Relaxed structures: Cd5Se2Te3

In Cd5Se2Te3, every Cd atom was replaced by Mg or Hg. Each began in the structure of Cd5Se2Te3, and the atoms and the lattice relaxed within its symmetry.

Cd5Se2Te3 (R3m), relaxed in HISS (our DFT code):
{"group": "R3m", "cell": {"a": 4.497, "c": 55.086}, "sites": [["Cd", "3a", 0, 0, 0.2001], ["Cd", "3a", 0, 0, 0.4014], ["Cd", "3a", 0, 0, 0.5952], ["Cd", "3a", 0, 0, 0.8047], ["Cd", "3a", 0, 0, 0.9983], ["Se", "3a", 0, 0, 0.152], ["Se", "3a", 0, 0, 0.5473], ["Te", "3a", 0, 0, 0.3503], ["Te", "3a", 0, 0, 0.7534], ["Te", "3a", 0, 0, 0.9472]]}

Cd5Se2Te3 (R3m), relaxed in LDA (CP2K):
{"group": "R3m", "cell": {"a": 4.449, "c": 54.378}, "sites": [["Cd", "3a", 0, 0, 0.2002], ["Cd", "3a", 0, 0, 0.4015], ["Cd", "3a", 0, 0, 0.5951], ["Cd", "3a", 0, 0, 0.8049], ["Cd", "3a", 0, 0, 0.9983], ["Se", "3a", 0, 0, 0.1519], ["Se", "3a", 0, 0, 0.5471], ["Te", "3a", 0, 0, 0.3503], ["Te", "3a", 0, 0, 0.7535], ["Te", "3a", 0, 0, 0.9471]]}

Mg5Se2Te3 (R3m), relaxed in r2SCAN (our DFT code):
{"group": "R3m", "cell": {"a": 4.422, "c": 54.313}, "sites": [["Mg", "3a", 0, 0, 0.002], ["Mg", "3a", 0, 0, 0.1943], ["Mg", "3a", 0, 0, 0.4059], ["Mg", "3a", 0, 0, 0.5981], ["Mg", "3a", 0, 0, 0.8001], ["Se", "3a", 0, 0, 0.4533], ["Se", "3a", 0, 0, 0.8475], ["Te", "3a", 0, 0, 0.0534], ["Te", "3a", 0, 0, 0.2457], ["Te", "3a", 0, 0, 0.6496]]}

Mg5Se2Te3 (R3m), relaxed in PBEsol (our DFT code):
{"group": "R3m", "cell": {"a": 4.406, "c": 54.135}, "sites": [["Mg", "3a", 0, 0, 0.1999], ["Mg", "3a", 0, 0, 0.4019], ["Mg", "3a", 0, 0, 0.594], ["Mg", "3a", 0, 0, 0.8058], ["Mg", "3a", 0, 0, 0.998], ["Se", "3a", 0, 0, 0.1524], ["Se", "3a", 0, 0, 0.5465], ["Te", "3a", 0, 0, 0.3505], ["Te", "3a", 0, 0, 0.7544], ["Te", "3a", 0, 0, 0.9466]]}

Mg5Se2Te3 (R3m), relaxed in HISS (our DFT code):
{"group": "R3m", "cell": {"a": 4.412, "c": 54.218}, "sites": [["Mg", "3a", 0, 0, 0.1998], ["Mg", "3a", 0, 0, 0.4019], ["Mg", "3a", 0, 0, 0.5941], ["Mg", "3a", 0, 0, 0.8056], ["Mg", "3a", 0, 0, 0.9981], ["Se", "3a", 0, 0, 0.1525], ["Se", "3a", 0, 0, 0.5467], ["Te", "3a", 0, 0, 0.3504], ["Te", "3a", 0, 0, 0.7542], ["Te", "3a", 0, 0, 0.9466]]}

Hg5Se2Te3 (R3m), relaxed in HISS (our DFT code):
{"group": "R3m", "cell": {"a": 4.501, "c": 55.09}, "sites": [["Hg", "3a", 0, 0, 0.0017], ["Hg", "3a", 0, 0, 0.1958], ["Hg", "3a", 0, 0, 0.4042], ["Hg", "3a", 0, 0, 0.5988], ["Hg", "3a", 0, 0, 0.7998], ["Se", "3a", 0, 0, 0.4524], ["Se", "3a", 0, 0, 0.8482], ["Te", "3a", 0, 0, 0.0525], ["Te", "3a", 0, 0, 0.247], ["Te", "3a", 0, 0, 0.6497]]}

Hg5Se2Te3 (R3m), relaxed in LDA (CP2K):
{"group": "R3m", "cell": {"a": 4.47, "c": 54.721}, "sites": [["Hg", "3a", 0, 0, 0.2004], ["Hg", "3a", 0, 0, 0.4013], ["Hg", "3a", 0, 0, 0.5952], ["Hg", "3a", 0, 0, 0.8048], ["Hg", "3a", 0, 0, 0.9981], ["Se", "3a", 0, 0, 0.1519], ["Se", "3a", 0, 0, 0.5473], ["Te", "3a", 0, 0, 0.3503], ["Te", "3a", 0, 0, 0.7533], ["Te", "3a", 0, 0, 0.9473]]}

Hg5Se2Te3 (R3m), held on the lattice of Cd5Se2Te3, relaxed in HISS (our DFT code):
{"group": "R3m", "cell": {"a": 4.497, "c": 55.087}, "sites": [["Hg", "3a", 0, 0, 0.0017], ["Hg", "3a", 0, 0, 0.1958], ["Hg", "3a", 0, 0, 0.4042], ["Hg", "3a", 0, 0, 0.5989], ["Hg", "3a", 0, 0, 0.7998], ["Se", "3a", 0, 0, 0.4523], ["Se", "3a", 0, 0, 0.8481], ["Te", "3a", 0, 0, 0.0525], ["Te", "3a", 0, 0, 0.247], ["Te", "3a", 0, 0, 0.6497]]}
